Relaxed structures: Mn2CoGa

In Mn2CoGa, every Mn atom was replaced by Ti, Fe, Ni or Re. Each began in the structure of Mn2CoGa, and the atoms and the lattice relaxed within its symmetry.

Mn2CoGa (F-43m), spin-polarized, relaxed in OFR2 (VASP) (doubtful: the run may have ended in a false, metastable or unconverged electronic or spin state):
{"group": "F-43m", "cell": {"a": 5.83}, "sites": [["Co", "4b", 0, 0, 0.5], ["Ga", "4d", 0.25, 0.25, 0.75], ["Mn", "4a", 0, 0, 0], ["Mn", "4c", 0.25, 0.25, 0.25]]}

Ti2CoGa (F-43m), spin-polarized, relaxed in r2SCAN (our DFT code) (doubtful):
{"group": "F-43m", "cell": {"a": 6.092}, "sites": [["Co", "4b", 0, 0, 0.5], ["Ga", "4d", 0.25, 0.25, 0.75], ["Ti", "4a", 0, 0, 0], ["Ti", "4c", 0.25, 0.25, 0.25]]}

Ti2CoGa (F-43m), spin-polarized, relaxed in PBEsol (our DFT code):
{"group": "F-43m", "cell": {"a": 6.027}, "sites": [["Co", "4b", 0, 0, 0.5], ["Ga", "4d", 0.25, 0.25, 0.75], ["Ti", "4a", 0, 0, 0], ["Ti", "4c", 0.25, 0.25, 0.25]]}

Ti2CoGa (F-43m), spin-polarized, relaxed in OFR2 (VASP):
{"group": "F-43m", "cell": {"a": 6.052}, "sites": [["Co", "4b", 0, 0, 0.5], ["Ga", "4d", 0.25, 0.25, 0.75], ["Ti", "4a", 0, 0, 0], ["Ti", "4c", 0.25, 0.25, 0.25]]}

Fe2CoGa (F-43m), spin-polarized, relaxed in OFR2 (VASP):
{"group": "F-43m", "cell": {"a": 5.648}, "sites": [["Co", "4b", 0, 0, 0.5], ["Fe", "4a", 0, 0, 0], ["Fe", "4c", 0.25, 0.25, 0.25], ["Ga", "4d", 0.25, 0.25, 0.75]]}

Ni2CoGa (F-43m), spin-polarized, unstable to distortion according to a learned potential, relaxed in PBEsol (our DFT code):
{"group": "F-43m", "cell": {"a": 5.609}, "sites": [["Co", "4b", 0, 0, 0.5], ["Ga", "4d", 0.25, 0.25, 0.75], ["Ni", "4a", 0, 0, 0], ["Ni", "4c", 0.25, 0.25, 0.25]]}

Ni2CoGa (F-43m), spin-polarized, unstable to distortion according to a learned potential, relaxed in OFR2 (VASP):
{"group": "F-43m", "cell": {"a": 5.617}, "sites": [["Co", "4b", 0, 0, 0.5], ["Ga", "4d", 0.25, 0.25, 0.75], ["Ni", "4a", 0, 0, 0], ["Ni", "4c", 0.25, 0.25, 0.25]]}

Ni2CoGa (F-43m), spin-polarized, unstable to distortion according to a learned potential, relaxed in HSE06 (our DFT code):
{"group": "F-43m", "cell": {"a": 5.721}, "sites": [["Co", "4b", 0, 0, 0.5], ["Ga", "4d", 0.25, 0.25, 0.75], ["Ni", "4a", 0, 0, 0], ["Ni", "4c", 0.25, 0.25, 0.25]]}

Re2CoGa (F-43m), spin-polarized, relaxed in PBEsol (our DFT code):
{"group": "F-43m", "cell": {"a": 5.993}, "sites": [["Co", "4b", 0, 0, 0.5], ["Ga", "4d", 0.25, 0.25, 0.75], ["Re", "4a", 0, 0, 0], ["Re", "4c", 0.25, 0.25, 0.25]]}

Re2CoGa (F-43m), spin-polarized, relaxed in OFR2 (VASP):
{"group": "F-43m", "cell": {"a": 5.997}, "sites": [["Co", "4b", 0, 0, 0.5], ["Ga", "4d", 0.25, 0.25, 0.75], ["Re", "4a", 0, 0, 0], ["Re", "4c", 0.25, 0.25, 0.25]]}

Re2CoGa (F-43m), held on the lattice of Mn2CoGa, spin-polarized, relaxed in r2SCAN (our DFT code):
{"group": "F-43m", "cell": {"a": 5.893}, "sites": [["Co", "4b", 0, 0, 0.5], ["Ga", "4d", 0.25, 0.25, 0.75], ["Re", "4a", 0, 0, 0], ["Re", "4c", 0.25, 0.25, 0.25]]}

Re2CoGa (F-43m), held on the lattice of Mn2CoGa, spin-polarized, relaxed in PBEsol (our DFT code):
{"group": "F-43m", "cell": {"a": 5.664}, "sites": [["Co", "4b", 0, 0, 0.5], ["Ga", "4d", 0.25, 0.25, 0.75], ["Re", "4a", 0, 0, 0], ["Re", "4c", 0.25, 0.25, 0.25]]}

Re2CoGa (F-43m), held on the lattice of Mn2CoGa, spin-polarized, relaxed in OFR2 (VASP):
{"group": "F-43m", "cell": {"a": 5.83}, "sites": [["Co", "4b", 0, 0, 0.5], ["Ga", "4d", 0.25, 0.25, 0.75], ["Re", "4a", 0, 0, 0], ["Re", "4c", 0.25, 0.25, 0.25]]}
